Sc4SbS3 (I4/mmm)

This crystal was built from Sc4AsS3 (I4/mmm) by replacing As by Sb.

The geometry is from r2SCAN (VASP, 450 eV cutoff) under symmetry constraints. Values from PBEsol (VASP) and the machine-learned potential MACE-MPA-0 follow a separate relaxation.

Computing times, on virtual CPUs of a shared AMD EPYC server
Method | k-points | One run
r2SCAN (VASP) | 10×10×10 | 3.5 min on 8 CPUs
PBEsol (VASP) | 10×10×10 | 4.4 min on 2 CPUs
MACE-MPA-0 | n/a | under 1 s on 1 CPU
One run is the wall time to compute the 8-atom cell from scratch, at fixed geometry with those k-points, plus any analysis of its bands, orbitals and charges, which differs between methods.

The formation energy's elemental references include the S8 molecule. The density of states is a broadened average over interpolated bands, and can be 20% or more from the value at the Fermi level itself.

data_Sc4SbS3
_symmetry_space_group_name_H-M 'I4/mmm'
_symmetry_Int_Tables_number 139
_cell_length_a 5.439
_cell_length_b 5.439
_cell_length_c 10.769
_cell_angle_alpha 90
_cell_angle_beta 90
_cell_angle_gamma 90
loop_
_atom_site_label
_atom_site_fract_x
_atom_site_fract_y
_atom_site_fract_z
S1 0 0 0.5
S2 0 0.5 0.25
Sc1 0 0.5 0
Sc2 0 0 0.2642
Sb1 0 0 0

At 0 K, MACE-MPA-0 finds no imaginary vibration in a supercell of 64 atoms.

Formation energy (eV/atom): r2SCAN gives −1.768, PBEsol gives −1.640, MACE-MPA-0 gives −1.538
Volume per atom (Å³): r2SCAN gives 19.91, PBEsol gives 19.14, MACE-MPA-0 gives 19.81
Bulk modulus (GPa): MACE-MPA-0 gives 80
Density of states at E_F (states/eV per atom): r2SCAN gives 0.49, PBEsol gives 0.48

It has no band gap in r2SCAN, and the states at the Fermi level are mainly Sc d.